BaNi2Mn2O8 (R-3)

The starting structure is that of BaNi2V2O8 (R-3), with V replaced by Mn.

Method
VASP relaxed the atoms and the lattice in PBE+U, with PBE PAW potentials (O, Mn_pv, Ni_pv, Ba_sv_GW), a 520 eV cutoff, Gaussian smearing of 0.05 eV, U = 3.9 eV on Mn d, U = 6.2 eV on Ni d and 5×5×5 k-points along the computed cell's own vectors. r2SCAN was run once at that geometry, with no U, from the same starting spins. The spins are collinear and spin–orbit coupling is left out, so no moment has an orbital part. An atom's moment is the part within a sphere round it, so the atoms' moments needn't add up to the cell's. In a test, such moments on V to Ni lay typically 0.2 to 0.4 μB from measured ordered moments. In a test, a search of spin orders like the one below ended with antiparallel spins for three in four known antiferromagnets, and with parallel ones for seven in eight ferromagnets.

Computing times, on virtual CPUs of a shared server
Method | k-points | Work | Runs | Total CPU time
PBE+U (VASP) | 5×5×5 | 1 cell of 26 atoms, relaxed | 18 | 13 h
r2SCAN (VASP) | 5×5×5 | 1 cell of 26 atoms, fixed geometry | 1 | 2.1 h
A total includes any relaxation, mostly from another method's geometry, and further runs for band edges, spin states, other properties or references, whose cells and meshes can differ.

The PBE+U formation energy is against the pure elements, each relaxed by the same method but with no U on Mn or Ni. It includes the fitted corrections of Wang et al. (2021) that the Materials Project uses: −0.687 eV for each O, −1.668 eV for each Mn and −2.541 eV for each Ni. In a test on known compounds, such values lay typically 0.05 eV per atom from measured enthalpies, and over 0.18 in one case of ten. It doesn't show whether the crystal is stable against other compounds.

Structure
The crystal is trigonal (R-3). Its 26-atom cell in extended XYZ format, in Å:
26
Lattice="5.0297 0 0 -2.5148 -4.3558 0 -2.5148 1.4519 -15.1281" pbc="T T T"
O 0 -2.904 -7.158
O 0 -2.904 -0.406
O -0.874 -1.495 -4.981
O 1.657 -2.851 -4.981
O 1.732 -0.01 -4.981
O 3.389 0.043 -2.583
O -1.657 -2.956 -2.583
O 0.783 -1.442 -2.583
O 0 0 -14.722
O 0 0 -7.97
O -3.389 -2.947 -12.545
O 1.657 0.052 -12.545
O -0.783 -1.462 -12.545
O 0.874 -1.409 -10.147
O -1.657 -0.052 -10.147
O -1.732 -2.894 -10.147
Mn 0 -2.904 -5.5
Mn 0 -2.904 -2.064
Mn 0 0 -13.064
Mn 0 0 -9.628
Ni 0 0 -3.859
Ni 2.515 -1.452 -3.705
Ni -2.515 -1.452 -11.423
Ni 0 -2.904 -11.269
Ba 0 0 0
Ba -2.515 -1.452 -7.564

Spin moments in μB, in the same order of atoms:
PBE+U: −0.03 −0.03 −0.04 −0.04 −0.04 −0.04 −0.04 −0.04 0.03 0.03 0.04 0.04 0.04 0.04 0.04 0.04 1.85 1.85 −1.85 −1.85 −1.74 −1.74 1.74 1.74 0.00 0.00
r2SCAN: 0.02 0.02 −0.04 −0.04 −0.04 −0.04 −0.04 −0.04 −0.02 −0.02 0.04 0.04 0.04 0.04 0.04 0.04 1.63 1.63 −1.63 −1.63 −1.58 −1.58 1.58 1.58 0.00 0.00

Results
Property | Method and value
Net spin moment of the 26-atom cell | PBE+U gives 0.00 μB, r2SCAN gives 0.00 μB
Formation energy | PBE+U gives −1.719 eV/atom
Volume | PBE+U gives 12.75 Å³ per atom

In PBE+U the state given has antiparallel spins that cancel, and a gap at the computed k-points. Its spins started with sizes of 5 μB on Mn and 1 μB on Ni. The cell was doubled to hold this order. The crystal was first relaxed from a start with parallel spins, and two other patterns of signs were then tried at that geometry. The lower lay 43 meV per atom of Mn or Ni below the first state, so it was relaxed in its turn and is the one given. The first had parallel spins, with a net moment of 16.00 μB for this cell. An order that wasn't tried may lie lower. The relaxation kept the symmetry of the atoms and their starting spins. Any distortions of under 0.02 Å were then averaged out.